Relaxed structures: LaLuAl2O6

In LaLuAl2O6, every La atom was replaced by Sc or Y. Each began in the structure of LaLuAl2O6, and the atoms and the lattice relaxed within its symmetry.

ScLuAl2O6 (I-42m), unstable to distortion according to a learned potential, relaxed in PBE (VASP):
{"group": "I-42m", "cell": {"a": 5.193, "c": 7.319}, "sites": [["Al", "4d", 0, 0.5, 0.25], ["Lu", "2b", 0, 0, 0.5], ["O", "4c", 0, 0.5, 0], ["O", "8i", 0.1787, 0.1787, 0.7603], ["Sc", "2a", 0, 0, 0]]}

YLuAl2O6 (I-42m), unstable to distortion according to a learned potential, relaxed in PBE (VASP):
{"group": "I-42m", "cell": {"a": 5.236, "c": 7.45}, "sites": [["Al", "4d", 0, 0.5, 0.25], ["Lu", "2b", 0, 0, 0.5], ["O", "4c", 0, 0.5, 0], ["O", "8i", 0.1875, 0.1875, 0.7468], ["Y", "2a", 0, 0, 0]]}

YLuAl2O6 (I-42m), held on the lattice of LaLuAl2O6, relaxed in PBE (VASP):
{"group": "I-42m", "cell": {"a": 5.305, "c": 7.581}, "sites": [["Al", "4d", 0, 0.5, 0.25], ["Lu", "2b", 0, 0, 0.5], ["O", "4c", 0, 0.5, 0], ["O", "8i", 0.186, 0.186, 0.7466], ["Y", "2a", 0, 0, 0]]}
